Relaxed structures: Sn2Ge3Si7

One point defect at a time was put into Sn2Ge3Si7: Ge-on-Si antisite (site 7 of 7); Ge vacancy (site 1 of 3); Ge vacancy (site 2 of 3). The perfect cell has 36 atoms. Its lattice was held, and the atoms relaxed.

A neutral Ge-on-Si antisite (site 7 of 7) in Sn2Ge3Si7 (P3m1), 36-atom cell, relaxed in r2SCAN (VASP):
{"group": "P31m", "cell": {"a": 6.919, "c": 19.92}, "sites": [["Ge", "1a", 0, 0, 0.0128], ["Ge", "1a", 0, 0, 0.1353], ["Ge", "2b", "1/3", "2/3", 0.1326], ["Ge", "3c", 0, 0.3341, 0.8487], ["Ge", "3c", 0, 0.3389, 0.9729], ["Si", "1a", 0, 0, 0.3534], ["Si", "1a", 0, 0, 0.6909], ["Si", "1a", 0, 0, 0.8101], ["Si", "2b", "1/3", "2/3", 0.0125], ["Si", "2b", "1/3", "2/3", 0.3541], ["Si", "2b", "1/3", "2/3", 0.6903], ["Si", "2b", "1/3", "2/3", 0.8093], ["Si", "3c", 0, 0.3329, 0.5351], ["Si", "3c", 0, 0.333, 0.6534], ["Si", "3c", 0, 0.3341, 0.3179], ["Sn", "1a", 0, 0, 0.4842], ["Sn", "2b", "1/3", "2/3", 0.4848], ["Sn", "3c", 0, 0.3351, 0.1874]]}

A neutral Ge-on-Si antisite (site 7 of 7) in Sn2Ge3Si7 (P3m1), 36-atom cell, relaxed in PBEsol (GPAW):
{"group": "P31m", "cell": {"a": 6.914, "c": 19.885}, "sites": [["Ge", "1a", 0, 0, 0.8645], ["Ge", "1a", 0, 0, 0.9875], ["Ge", "2b", "1/3", "2/3", 0.8671], ["Ge", "3c", 0, 0.6613, 0.0273], ["Ge", "3c", 0, 0.6658, 0.1517], ["Si", "1a", 0, 0, 0.1901], ["Si", "1a", 0, 0, 0.3094], ["Si", "1a", 0, 0, 0.6466], ["Si", "2b", "1/3", "2/3", 0.191], ["Si", "2b", "1/3", "2/3", 0.3101], ["Si", "2b", "1/3", "2/3", 0.6457], ["Si", "2b", "1/3", "2/3", 0.9877], ["Si", "3c", 0, 0.6658, 0.6817], ["Si", "3c", 0, 0.667, 0.3464], ["Si", "3c", 0, 0.6672, 0.4648], ["Sn", "1a", 0, 0, 0.516], ["Sn", "2b", "1/3", "2/3", 0.5153], ["Sn", "3c", 0, 0.6649, 0.812]]}

A neutral Ge vacancy (site 1 of 3) in Sn2Ge3Si7 (P3m1), 36-atom cell, relaxed in r2SCAN (VASP):
35
Lattice="5.9921 -3.4595 0 5.9921 3.4595 0 0 0 19.9196" pbc="T T T"
Si 5.979 3.068 0.215
Ge 2.04 0.994 0.524
Ge 9.917 0.994 0.524
Ge 5.979 1.538 2.663
Ge 3.981 -2.077 2.965
Ge 7.977 -2.077 2.965
Si 4.028 0.274 3.638
Si 7.929 0.274 3.638
Si 5.979 -3.216 3.773
Si 5.979 -3.319 6.137
Si 4.013 0.163 6.051
Si 7.945 0.163 6.051
Si 3.967 -2.159 6.826
Si 7.99 -2.159 6.826
Si 5.979 1.286 6.883
Si 3.967 -2.246 9.204
Si 7.99 -2.246 9.204
Si 5.979 1.194 9.251
Sn 5.979 -3.401 10.234
Sn 3.97 0.037 10.285
Sn 7.987 0.037 10.285
Si 3.97 -0.074 12.924
Si 7.987 -0.074 12.924
Si 5.979 3.405 12.86
Si 5.979 1.097 13.598
Si 1.962 1.063 13.669
Si 9.995 1.063 13.669
Sn 5.979 1.008 16.206
Sn 1.911 0.922 16.326
Sn 10.046 0.922 16.326
Ge 3.994 -0.183 17.36
Ge 7.963 -0.183 17.36
Ge 5.979 3.165 17.637
Si 4.16 -0.152 19.72
Si 7.797 -0.152 19.72

A neutral Ge vacancy (site 1 of 3) in Sn2Ge3Si7 (P3m1), 36-atom cell, relaxed in PBEsol (GPAW):
35
Lattice="5.9874 -3.4568 0 5.9874 3.4568 0 0 0 19.8848" pbc="T T T"
Si 5.974 2.956 0.27
Ge 2.029 0.978 0.486
Ge 9.919 0.978 0.486
Ge 5.974 1.511 2.617
Ge 3.983 -2.082 2.939
Ge 7.965 -2.082 2.939
Si 4.029 0.269 3.613
Si 7.919 0.269 3.613
Si 5.974 -3.233 3.754
Si 4.012 0.155 6.025
Si 7.936 0.155 6.025
Si 5.974 -3.329 6.121
Si 3.962 -2.164 6.792
Si 7.986 -2.164 6.792
Si 5.974 1.276 6.867
Si 3.962 -2.246 9.172
Si 7.986 -2.246 9.172
Si 5.974 1.188 9.238
Sn 5.974 -3.394 10.215
Sn 3.962 0.032 10.273
Sn 7.986 0.032 10.273
Si 5.974 3.413 12.836
Si 3.962 -0.075 12.904
Si 7.986 -0.075 12.904
Si 5.974 1.101 13.552
Si 1.962 1.066 13.661
Si 9.986 1.066 13.661
Sn 5.974 1.043 16.146
Sn 1.909 0.939 16.317
Sn 10.039 0.939 16.317
Ge 4.014 -0.15 17.362
Ge 7.934 -0.15 17.362
Ge 5.974 3.171 17.65
Si 4.26 -0.099 19.748
Si 7.688 -0.099 19.748

A neutral Ge vacancy (site 2 of 3) in Sn2Ge3Si7 (P3m1), 36-atom cell, relaxed in r2SCAN (VASP):
{"group": "P31m", "cell": {"a": 6.919, "c": 19.92}, "sites": [["Ge", "1a", 0, 0, 0.955], ["Ge", "2b", "1/3", "2/3", 0.8504], ["Ge", "2b", "1/3", "2/3", 0.9739], ["Ge", "3c", 0, 0.6691, 0.129], ["Si", "1a", 0, 0, 0.3182], ["Si", "1a", 0, 0, 0.5365], ["Si", "1a", 0, 0, 0.6549], ["Si", "2b", "1/3", "2/3", 0.3169], ["Si", "2b", "1/3", "2/3", 0.5383], ["Si", "2b", "1/3", "2/3", 0.6572], ["Si", "3c", 0, 0.6658, 0.354], ["Si", "3c", 0, 0.6687, 0.6948], ["Si", "3c", 0, 0.6758, 0.8136], ["Si", "3c", 0, 0.676, 0.0082], ["Sn", "1a", 0, 0, 0.1872], ["Sn", "2b", "1/3", "2/3", 0.1853], ["Sn", "3c", 0, 0.6654, 0.4857]]}

A neutral Ge vacancy (site 2 of 3) in Sn2Ge3Si7 (P3m1), 36-atom cell, relaxed in PBEsol (GPAW):
{"group": "P31m", "cell": {"a": 6.914, "c": 19.885}, "sites": [["Ge", "1a", 0, 0, 0.0555], ["Ge", "2b", "1/3", "2/3", 0.0279], ["Ge", "2b", "1/3", "2/3", 0.1524], ["Ge", "3c", 0, 0.3285, 0.8732], ["Si", "1a", 0, 0, 0.3453], ["Si", "1a", 0, 0, 0.4638], ["Si", "1a", 0, 0, 0.6805], ["Si", "2b", "1/3", "2/3", 0.3392], ["Si", "2b", "1/3", "2/3", 0.4589], ["Si", "2b", "1/3", "2/3", 0.6836], ["Si", "3c", 0, 0.2985, 0.1826], ["Si", "3c", 0, 0.3199, 0.9948], ["Si", "3c", 0, 0.3277, 0.3027], ["Si", "3c", 0, 0.3353, 0.6455], ["Sn", "1a", 0, 0, 0.8116], ["Sn", "2b", "1/3", "2/3", 0.8156], ["Sn", "3c", 0, 0.3369, 0.5136]]}
